Relaxed structures: Rb2PdAgF6

One point defect at a time was put into Rb2PdAgF6: F vacancy; Rb vacancy. The perfect cell has 30 atoms. Its lattice was held, and the atoms relaxed.

A neutral F vacancy in Rb2PdAgF6 (I4/mmm), 30-atom cell, relaxed in PBEsol:
29
Lattice="0 -4.3201 -4.3201 0 -4.3201 4.3201 -12.9603 4.3201 0" pbc="T T T"
F -12.712 0 -2.338
Rb -10.764 -2.16 -2.16
Rb -6.551 -2.16 -2.16
Rb -2.152 -2.16 -2.16
F -8.728 0 -2.108
F -4.378 -4.32 -2.002
F -4.378 -6.322 0
Pd -12.699 -4.32 0
Ag -8.77 -4.32 0
F -6.466 -4.32 0
Pd -4.365 -4.32 0
F -2.201 -4.32 0
F -12.712 -2.338 0
F -4.378 -2.318 0
F -8.728 -2.108 0
Ag -12.948 0 0
F -10.726 0 0
Pd -8.692 0 0
F -6.626 0 0
Ag -4.407 0 0
F -2.273 0 0
F -8.728 2.108 0
F -12.712 2.338 0
F -4.378 -4.32 2.002
F -8.728 0 2.108
Rb -10.764 -2.16 2.16
Rb -6.551 -2.16 2.16
Rb -2.152 -2.16 2.16
F -12.712 0 2.338
